Relaxed structures: PtS2

In PtS2, every S atom was replaced by Se or Te. Each began in the structure of PtS2, and the atoms and the lattice relaxed within its symmetry.

PtS2 (P-3m1), relaxed in vdW-DF-C09 (SIESTA) (doubtful: it relaxed to a cell whose proportions differ from the given one's by over 8%):
{"group": "P-3m1", "cell": {"a": 3.58, "c": 4.626}, "sites": [["Pt", "1a", 0, 0, 0], ["S", "2d", "1/3", "2/3", 0.2651]]}

PtTe2 (P-3m1), relaxed in vdW-DF-C09 (SIESTA):
{"group": "P-3m1", "cell": {"a": 4.046, "c": 5.292}, "sites": [["Pt", "1a", 0, 0, 0], ["Te", "2d", "1/3", "2/3", 0.2636]]}

PtSe2 (P-3m1), held on the lattice of PtS2, relaxed in r2SCAN+rVV10 (VASP):
{"group": "P-3m1", "cell": {"a": 3.555, "c": 5.127}, "sites": [["Pt", "1a", 0, 0, 0], ["Se", "2d", "1/3", "2/3", 0.2689]]}

PtSe2 (P-3m1), held on the lattice of PtS2, relaxed in vdW-DF-C09 (SIESTA) (doubtful: it relaxed to a cell whose proportions differ from the given one's by over 8%):
{"group": "P-3m1", "cell": {"a": 3.58, "c": 4.63}, "sites": [["Pt", "1a", 0, 0, 0], ["Se", "2d", "1/3", "2/3", 0.2897]]}
